Computed properties of Ce2PdZnO6 (R-3)

Ce2PdZnO6 was built from La2PdZnO6 (R-3) by replacing La by Ce.

We optimised the atoms and lattice with plane-wave PBEsol in our DFT code, keeping the symmetry. For comparison we relaxed it with the machine-learned potential MACE-MPA-0+D3(BJ) and r2SCAN (our DFT code).

Computing times, on virtual CPUs of a shared AMD EPYC server
Method | k-points | One run
PBEsol (our DFT code) | 6×6×6 | 98 s on 1 CPU
r2SCAN (our DFT code) | 6×6×6 | 1.6 min on 2 CPUs
TASK (VASP) | 6×6×6 | not given
MACE-MPA-0+D3(BJ) | n/a | under 1 s on 1 CPU
One run is the wall time to compute the 10-atom cell from scratch, at fixed geometry with those k-points, plus any analysis of its bands, orbitals and charges, which differs between methods.

A machine-learned potential finds that this structure, once disturbed, distorts and gains at least 144 meV per atom. The spins were started parallel, and another order may lie lower.

The crystal is trigonal (R-3). Its primitive cell in POSCAR format:
Ce2PdZnO6
1.0
2.8435 1.6417 4.3141
-2.8435 1.6417 4.3141
0 -3.2833 4.3141
O Zn Pd Ce
6 1 1 2
Direct
0.2375 0.6378 0.8689
0.7625 0.3622 0.1311
0.8689 0.2375 0.6378
0.1311 0.7625 0.3622
0.6378 0.8689 0.2375
0.3622 0.1311 0.7625
0 0 0
0.5 0.5 0.5
0.246 0.246 0.246
0.754 0.754 0.754

Property | Method and value
Band gap (eV) | PBEsol gives 0.07, r2SCAN gives 0.27
Formation energy (eV/atom) | PBEsol gives −2.183, MACE-MPA-0+D3(BJ) gives −2.352, r2SCAN gives −2.386
Spin moment per atom (μB) | PBEsol gives 0.20, r2SCAN gives 0.20
Volume per atom (Å³) | PBEsol gives 12.08, MACE-MPA-0+D3(BJ) gives 12.91, r2SCAN gives 12.60
Highest TO phonon at Γ (cm⁻¹) | PBEsol gives 531, MACE-MPA-0+D3(BJ) gives 514, r2SCAN gives 538

The PBEsol gap is so narrow that the bands may be crossed or inverted.

At 0 K, PBEsol finds it unstable against strain, though r2SCAN finds no imaginary vibration at the zone centre.